Ga5Sb2P2As (Pm)

Ga5Sb2P2As was derived from Ga5P4As (R3m; itself made from GaP by substitution) by replacing 50% of the P by Sb in an ordered pattern.

Our DFT code relaxed the cell in PBEsol, with our DFT code's soft PAW datasets, plane waves to 420 eV, Gaussian smearing of 0.02 eV. That geometry also served for the hybrid HSE06 (VASP). A copy was also relaxed with the machine-learned potential PET-MAD-S 1.6.

Computing times, on virtual CPUs of a shared Intel Xeon (Granite Rapids) server
Method | k-points | One run
PBEsol (our DFT code) | 5×3×1 | 4.4 min on 1 CPU
HSE06 (VASP) | 3×2×1 | not given
PET-MAD-S 1.6 | n/a | under 1 s on 1 CPU
One run is the wall time to compute the 20-atom cell from scratch, at fixed geometry with those k-points, plus any analysis of its bands, orbitals and charges, which differs between methods.

The formation energy's elemental references include orthorhombic P.

The crystal is monoclinic (Pm). Its primitive cell in fractional coordinates:
a, b, c = 4.077, 7.043, 16.714 Å; α, β, γ = 98.13°, 90°, 90°
Sb 0 0.9493 0.8536
Sb 0 0.5515 0.6464
Sb 0 0.1484 0.4502
Sb 0 0.3516 0.0494
P 0.5 0.4499 0.8474
P 0.5 0.0508 0.6519
P 0.5 0.6578 0.4464
P 0.5 0.8427 0.0534
Ga 0 0.9817 0.0104
Ga 0.5 0.5129 0.992
Ga 0.5 0.114 0.7968
Ga 0 0.5848 0.8028
Ga 0 0.182 0.6061
Ga 0.5 0.7205 0.5919
Ga 0 0.7846 0.3967
Ga 0.5 0.3226 0.3997
Ga 0.5 0.8942 0.199
Ga 0 0.4029 0.2055
As 0 0.7487 0.2496
As 0.5 0.2492 0.2507

Property | PBEsol | HSE06 | PET-MAD-S 1.6
Band gap (eV) | 0.10 | 1.00 | n/a
Formation energy (eV/atom) | −0.213 | n/a | −0.332
Volume per atom (Å³) | 23.75 | n/a | 24.01
Bulk modulus (GPa) | n/a | n/a | 61

The PBEsol gap is so narrow that the bands may be crossed or inverted. mBJ in the program VASP has no result, as it failed a test of convergence.

At 0 K, PET-MAD-S 1.6 finds no imaginary vibration at the zone centre. Its PBEsol energy of mixing from Ga5P4As and Ga5Sb4As in the R3m structure is +45 meV/atom.